Relaxed structures: Mg2Zn3Te5

Films of Mg2Zn3Te5 with (010) faces were cut to different thicknesses. Each has the bulk's composition, and bare surfaces. Indices refer to the conventional cell of the ordered crystal (Cm). On the hexagonal axes of the simpler crystal in which Mg and Zn aren't told apart, (010) is of the type {11-20}. The in-plane lattice was held at the bulk's, and all atoms relaxed.

The (010) surface of Mg2Zn3Te5 (R3m), 4.4 Å film, relaxed in PBEsol:
20
Lattice="18.2747 -0.004 0 -1.0472 7.5049 0 0 0 15.1859" pbc="T T F"
Te 15.353 3.395 6.145
Te 11.322 5.476 6.164
Te 4.023 4.434 6.32
Te 0.875 1.584 6.407
Te 7.207 7.321 6.389
Zn 17.693 3.556 7.197
Zn 6.347 5.036 7.234
Zn 3.19 2.215 7.336
Mg 13.814 5.319 7.304
Mg 9.746 7.298 7.431
Mg 10.27 3.545 7.755
Zn 2.666 5.967 7.849
Mg 14.338 1.566 7.882
Zn 6.871 1.284 7.952
Zn 17.17 7.309 7.989
Te 7.731 3.568 8.797
Te 0.352 5.337 8.779
Te 4.546 0.681 8.866
Te 11.845 1.723 9.022
Te 14.83 7.148 9.041

The (010) surface of Mg2Zn3Te5 (R3m), 6.6 Å film, relaxed in PBEsol:
30
Lattice="18.2747 -0.004 0 -1.0472 7.5049 0 0 0 17.3719" pbc="T T F"
Te 15.27 3.235 6.225
Te 11.175 5.176 6.195
Te 0.85 1.392 6.429
Te 3.885 4.556 6.389
Te 7.017 7.47 6.391
Mg 13.811 5.452 6.826
Mg 9.705 7.345 6.858
Zn 17.69 3.447 7.026
Zn 3.198 2.194 7.094
Zn 6.301 5.089 7.056
Zn 0.259 0.193 8.686
Te 4.558 0.64 8.686
Zn 7.232 0.949 8.686
Te 11.778 1.63 8.686
Mg 14.564 2.123 8.686
Te 7.693 3.609 8.686
Mg 10.501 4.125 8.686
Te 0.318 5.252 8.686
Zn 2.983 5.479 8.686
Te 14.846 7.183 8.686
Zn 3.198 2.194 10.278
Zn 17.69 3.447 10.345
Zn 6.301 5.089 10.316
Mg 13.811 5.452 10.546
Mg 9.705 7.345 10.514
Te 0.85 1.392 10.943
Te 3.885 4.556 10.983
Te 7.017 7.47 10.981
Te 15.27 3.235 11.147
Te 11.175 5.176 11.177

The (010) surface of Mg2Zn3Te5 (R3m), 8.7 Å film, relaxed in PBEsol:
40
Lattice="18.2747 -0.004 0 -1.0472 7.5049 0 0 0 19.5578" pbc="T T F"
Te 15.281 3.3 6.108
Te 11.164 5.246 6.073
Te 3.884 4.503 6.374
Te 7.012 7.421 6.413
Te 0.833 1.415 6.47
Mg 13.752 5.4 6.941
Zn 17.649 3.451 7.075
Zn 6.257 5.073 7.145
Mg 9.664 7.279 7.058
Zn 3.16 2.197 7.22
Mg 10.439 4.034 8.429
Mg 14.536 2.071 8.458
Zn 0.185 0.123 8.633
Zn 7.153 0.976 8.615
Zn 2.943 5.515 8.589
Te 7.661 3.6 8.741
Te 0.3 5.231 8.72
Te 4.518 0.639 8.783
Te 11.774 1.629 8.782
Te 14.797 7.159 8.759
Te 0.823 1.478 10.838
Te 15.32 3.407 10.799
Te 3.995 4.392 10.774
Te 11.25 5.382 10.776
Te 7.137 7.352 10.817
Zn -0.338 3.875 10.925
Zn 6.63 4.728 10.943
Zn 3.467 1.763 10.969
Mg 10.963 0.282 11.129
Mg 14.012 5.824 11.1
Zn 2.636 5.949 12.338
Zn 6.781 1.32 12.413
Mg 10.188 3.526 12.5
Zn 17.125 7.204 12.483
Mg 14.276 1.648 12.617
Te 7.535 3.669 13.145
Te 0.31 5.167 13.088
Te 4.408 0.751 13.184
Te 11.688 1.493 13.485
Te 14.758 7.052 13.45
